Fe2Co2Ni3Pt (I4mm)

Fe2Co2Ni3Pt was modelled from FeCoNi2 (P4mm; itself made from Ni by substitution) by replacing 25% of the Ni by Pt in an ordered pattern.

Method
VASP relaxed the cell in PBEsol, with PBE PAW potentials (Fe, Co, Ni, Pt), a 450 eV cutoff, Gaussian smearing of 0.1 eV. A copy was also relaxed with the machine-learned potential PET-OMat-S.

Computing times, on virtual CPUs of a shared server
Method | k-points | One run
PBEsol (VASP) | 11×11×11 | 3.1 min on 8 CPUs
PET-OMat-S | n/a | under 1 s on 1 CPU
One run is the wall time to compute the 8-atom cell from scratch, at fixed geometry with those k-points, plus any analysis of its bands, orbitals and charges, which differs between methods.

The density of states is a broadened average over interpolated bands, and can be 20% or more from the value at the Fermi level itself. The spins were started parallel, and another order may lie lower.

Structure
data_Fe2Co2Ni3Pt
_symmetry_space_group_name_H-M 'I4mm'
_symmetry_Int_Tables_number 107
_cell_length_a 3.544
_cell_length_b 3.544
_cell_length_c 14.345
_cell_angle_alpha 90
_cell_angle_beta 90
_cell_angle_gamma 90
loop_
_atom_site_label
_atom_site_fract_x
_atom_site_fract_y
_atom_site_fract_z
Fe1 0 0 0.1249
Fe2 0 0 0.6265
Co1 0 0.5 0.0021
Pt1 0 0 0.3753
Ni1 0 0 0.8776
Ni2 0 0.5 0.2458

Properties
Property | PBEsol | PET-OMat-S
Formation energy (eV/atom) | −0.037 | −0.052
Spin moment per atom (μB) | 1.34 | n/a
Volume per atom (Å³) | 11.26 | 11.72
Bulk modulus (GPa) | n/a | 176
Density of states within 0.4 eV of E_F (states/eV per atom) | 1.11 | n/a

It has no band gap in PBEsol, and the states at the Fermi level are mainly Co d, Ni d and Fe d.

Stability
At 0 K, PET-OMat-S finds no imaginary vibration in a supercell of 32 atoms. Its PBEsol energy of mixing from FeCoNi2 and FeCoPt2 in the P4mm structure is −14 meV/atom.